Relaxed structures: Ti2Ru3Al

Biaxial strain was applied to Ti2Ru3Al in the (001) plane. Positive strain is tensile. The atoms and the rest of the lattice relaxed, so that the only stress is the imposed one.

Ti2Ru3Al (P4/mmm), relaxed in AM05 (VASP):
{"group": "P4/mmm", "cell": {"a": 3.027, "c": 9.007}, "sites": [["Al", "1b", 0, 0, 0.5], ["Ru", "1c", 0.5, 0.5, 0], ["Ru", "2h", 0.5, 0.5, 0.334], ["Ti", "2g", 0, 0, 0.1718]]}

Ti2Ru3Al (P4/mmm), relaxed in MS-B86bl (VASP):
{"group": "P4/mmm", "cell": {"a": 3.055, "c": 9.066}, "sites": [["Al", "1b", 0, 0, 0.5], ["Ru", "1c", 0.5, 0.5, 0], ["Ru", "2h", 0.5, 0.5, 0.335], ["Ti", "2g", 0, 0, 0.1722]]}

Ti2Ru3Al (P4/mmm), relaxed in r2SCAN+SOC (our DFT code):
{"group": "P4/mmm", "cell": {"a": 3.048, "c": 9.065}, "sites": [["Al", "1b", 0, 0, 0.5], ["Ru", "1c", 0.5, 0.5, 0], ["Ru", "2h", 0.5, 0.5, 0.3345], ["Ti", "2g", 0, 0, 0.1723]]}

Ti2Ru3Al (P4/mmm), +1.2% biaxial strain in the (001) plane, relaxed in r2SCAN (our DFT code):
{"group": "P4/mmm", "cell": {"a": 3.084, "c": 8.999}, "sites": [["Al", "1b", 0, 0, 0.5], ["Ru", "1c", 0.5, 0.5, 0], ["Ru", "2h", 0.5, 0.5, 0.3348], ["Ti", "2g", 0, 0, 0.1724]]}

Ti2Ru3Al (P4/mmm), +1.2% biaxial strain in the (001) plane, relaxed in PBEsol (our DFT code):
{"group": "P4/mmm", "cell": {"a": 3.068, "c": 8.951}, "sites": [["Al", "1b", 0, 0, 0.5], ["Ru", "1c", 0.5, 0.5, 0], ["Ru", "2h", 0.5, 0.5, 0.3344], ["Ti", "2g", 0, 0, 0.1721]]}

Ti2Ru3Al (P4/mmm), +1.2% biaxial strain in the (001) plane, relaxed in AM05 (VASP):
{"group": "P4/mmm", "cell": {"a": 3.063, "c": 8.939}, "sites": [["Al", "1b", 0, 0, 0.5], ["Ru", "1c", 0.5, 0.5, 0], ["Ru", "2h", 0.5, 0.5, 0.3344], ["Ti", "2g", 0, 0, 0.172]]}

Ti2Ru3Al (P4/mmm), +1.2% biaxial strain in the (001) plane, relaxed in MS-B86bl (VASP):
{"group": "P4/mmm", "cell": {"a": 3.092, "c": 8.999}, "sites": [["Al", "1b", 0, 0, 0.5], ["Ru", "1c", 0.5, 0.5, 0], ["Ru", "2h", 0.5, 0.5, 0.3353], ["Ti", "2g", 0, 0, 0.1722]]}

Ti2Ru3Al (P4/mmm), +1.2% biaxial strain in the (001) plane, relaxed in r2SCAN+SOC (our DFT code):
{"group": "P4/mmm", "cell": {"a": 3.084, "c": 9.0}, "sites": [["Al", "1b", 0, 0, 0.5], ["Ru", "1c", 0.5, 0.5, 0], ["Ru", "2h", 0.5, 0.5, 0.3349], ["Ti", "2g", 0, 0, 0.1724]]}

Ti2Ru3Al (P4/mmm), +1.2% biaxial strain in the (001) plane, relaxed in HSE06 (our DFT code):
{"group": "P4/mmm", "cell": {"a": 3.071, "c": 8.98}, "sites": [["Al", "1b", 0, 0, 0.5], ["Ru", "1c", 0.5, 0.5, 0], ["Ru", "2h", 0.5, 0.5, 0.3354], ["Ti", "2g", 0, 0, 0.1722]]}

Ti2Ru3Al (P4/mmm), +2.4% biaxial strain in the (001) plane, relaxed in r2SCAN (our DFT code):
{"group": "P4/mmm", "cell": {"a": 3.121, "c": 8.938}, "sites": [["Al", "1b", 0, 0, 0.5], ["Ru", "1c", 0.5, 0.5, 0], ["Ru", "2h", 0.5, 0.5, 0.3352], ["Ti", "2g", 0, 0, 0.1725]]}

Ti2Ru3Al (P4/mmm), +2.4% biaxial strain in the (001) plane, relaxed in PBEsol (our DFT code):
{"group": "P4/mmm", "cell": {"a": 3.104, "c": 8.887}, "sites": [["Al", "1b", 0, 0, 0.5], ["Ru", "1c", 0.5, 0.5, 0], ["Ru", "2h", 0.5, 0.5, 0.3349], ["Ti", "2g", 0, 0, 0.1721]]}

Ti2Ru3Al (P4/mmm), +2.4% biaxial strain in the (001) plane, relaxed in AM05 (VASP):
{"group": "P4/mmm", "cell": {"a": 3.099, "c": 8.876}, "sites": [["Al", "1b", 0, 0, 0.5], ["Ru", "1c", 0.5, 0.5, 0], ["Ru", "2h", 0.5, 0.5, 0.3348], ["Ti", "2g", 0, 0, 0.1721]]}

Ti2Ru3Al (P4/mmm), +2.4% biaxial strain in the (001) plane, relaxed in MS-B86bl (VASP):
{"group": "P4/mmm", "cell": {"a": 3.129, "c": 8.942}, "sites": [["Al", "1b", 0, 0, 0.5], ["Ru", "1c", 0.5, 0.5, 0], ["Ru", "2h", 0.5, 0.5, 0.3356], ["Ti", "2g", 0, 0, 0.1722]]}

Ti2Ru3Al (P4/mmm), +2.4% biaxial strain in the (001) plane, relaxed in r2SCAN+SOC (our DFT code):
{"group": "P4/mmm", "cell": {"a": 3.121, "c": 8.94}, "sites": [["Al", "1b", 0, 0, 0.5], ["Ru", "1c", 0.5, 0.5, 0], ["Ru", "2h", 0.5, 0.5, 0.3353], ["Ti", "2g", 0, 0, 0.1725]]}

Ti2Ru3Al (P4/mmm), +2.4% biaxial strain in the (001) plane, relaxed in HSE06 (our DFT code):
{"group": "P4/mmm", "cell": {"a": 3.107, "c": 8.924}, "sites": [["Al", "1b", 0, 0, 0.5], ["Ru", "1c", 0.5, 0.5, 0], ["Ru", "2h", 0.5, 0.5, 0.3356], ["Ti", "2g", 0, 0, 0.1723]]}

Ti2Ru3Al (P4/mmm), +3.6% biaxial strain in the (001) plane, relaxed in r2SCAN (our DFT code):
{"group": "P4/mmm", "cell": {"a": 3.157, "c": 8.885}, "sites": [["Al", "1b", 0, 0, 0.5], ["Ru", "1c", 0.5, 0.5, 0], ["Ru", "2h", 0.5, 0.5, 0.3356], ["Ti", "2g", 0, 0, 0.1726]]}

Ti2Ru3Al (P4/mmm), +3.6% biaxial strain in the (001) plane, relaxed in PBEsol (our DFT code):
{"group": "P4/mmm", "cell": {"a": 3.141, "c": 8.828}, "sites": [["Al", "1b", 0, 0, 0.5], ["Ru", "1c", 0.5, 0.5, 0], ["Ru", "2h", 0.5, 0.5, 0.3353], ["Ti", "2g", 0, 0, 0.1723]]}

Ti2Ru3Al (P4/mmm), +3.6% biaxial strain in the (001) plane, relaxed in AM05 (VASP):
{"group": "P4/mmm", "cell": {"a": 3.136, "c": 8.818}, "sites": [["Al", "1b", 0, 0, 0.5], ["Ru", "1c", 0.5, 0.5, 0], ["Ru", "2h", 0.5, 0.5, 0.3353], ["Ti", "2g", 0, 0, 0.1722]]}

Ti2Ru3Al (P4/mmm), +3.6% biaxial strain in the (001) plane, relaxed in MS-B86bl (VASP):
{"group": "P4/mmm", "cell": {"a": 3.165, "c": 8.892}, "sites": [["Al", "1b", 0, 0, 0.5], ["Ru", "1c", 0.5, 0.5, 0], ["Ru", "2h", 0.5, 0.5, 0.3358], ["Ti", "2g", 0, 0, 0.1723]]}

Ti2Ru3Al (P4/mmm), +3.6% biaxial strain in the (001) plane, relaxed in r2SCAN+SOC (our DFT code):
{"group": "P4/mmm", "cell": {"a": 3.158, "c": 8.885}, "sites": [["Al", "1b", 0, 0, 0.5], ["Ru", "1c", 0.5, 0.5, 0], ["Ru", "2h", 0.5, 0.5, 0.3357], ["Ti", "2g", 0, 0, 0.1725]]}

Ti2Ru3Al (P4/mmm), +3.6% biaxial strain in the (001) plane, relaxed in HSE06 (our DFT code):
{"group": "P4/mmm", "cell": {"a": 3.143, "c": 8.871}, "sites": [["Al", "1b", 0, 0, 0.5], ["Ru", "1c", 0.5, 0.5, 0], ["Ru", "2h", 0.5, 0.5, 0.3358], ["Ti", "2g", 0, 0, 0.1724]]}

Ti2Ru3Al (P4/mmm), +3.6% biaxial strain in the (001) plane, other dimensions held, relaxed in r2SCAN (our DFT code):
{"group": "P4/mmm", "cell": {"a": 3.157, "c": 9.065}, "sites": [["Al", "1b", 0, 0, 0.5], ["Ru", "1c", 0.5, 0.5, 0], ["Ru", "2h", 0.5, 0.5, 0.3347], ["Ti", "2g", 0, 0, 0.1724]]}

Ti2Ru3Al (P4/mmm), +3.6% biaxial strain in the (001) plane, other dimensions held, relaxed in PBEsol (our DFT code):
{"group": "P4/mmm", "cell": {"a": 3.141, "c": 9.019}, "sites": [["Al", "1b", 0, 0, 0.5], ["Ru", "1c", 0.5, 0.5, 0], ["Ru", "2h", 0.5, 0.5, 0.3342], ["Ti", "2g", 0, 0, 0.1721]]}

Ti2Ru3Al (P4/mmm), +3.6% biaxial strain in the (001) plane, other dimensions held, relaxed in AM05 (VASP):
{"group": "P4/mmm", "cell": {"a": 3.136, "c": 9.007}, "sites": [["Al", "1b", 0, 0, 0.5], ["Ru", "1c", 0.5, 0.5, 0], ["Ru", "2h", 0.5, 0.5, 0.3342], ["Ti", "2g", 0, 0, 0.172]]}

Ti2Ru3Al (P4/mmm), +3.6% biaxial strain in the (001) plane, other dimensions held, relaxed in MS-B86bl (VASP):
{"group": "P4/mmm", "cell": {"a": 3.165, "c": 9.066}, "sites": [["Al", "1b", 0, 0, 0.5], ["Ru", "1c", 0.5, 0.5, 0], ["Ru", "2h", 0.5, 0.5, 0.3352], ["Ti", "2g", 0, 0, 0.1723]]}

Ti2Ru3Al (P4/mmm), +3.6% biaxial strain in the (001) plane, other dimensions held, relaxed in r2SCAN+SOC (our DFT code):
{"group": "P4/mmm", "cell": {"a": 3.158, "c": 9.065}, "sites": [["Al", "1b", 0, 0, 0.5], ["Ru", "1c", 0.5, 0.5, 0], ["Ru", "2h", 0.5, 0.5, 0.3347], ["Ti", "2g", 0, 0, 0.1724]]}

Ti2Ru3Al (P4/mmm), +3.6% biaxial strain in the (001) plane, other dimensions held, relaxed in HSE06 (our DFT code):
{"group": "P4/mmm", "cell": {"a": 3.143, "c": 9.036}, "sites": [["Al", "1b", 0, 0, 0.5], ["Ru", "1c", 0.5, 0.5, 0], ["Ru", "2h", 0.5, 0.5, 0.3351], ["Ti", "2g", 0, 0, 0.1722]]}
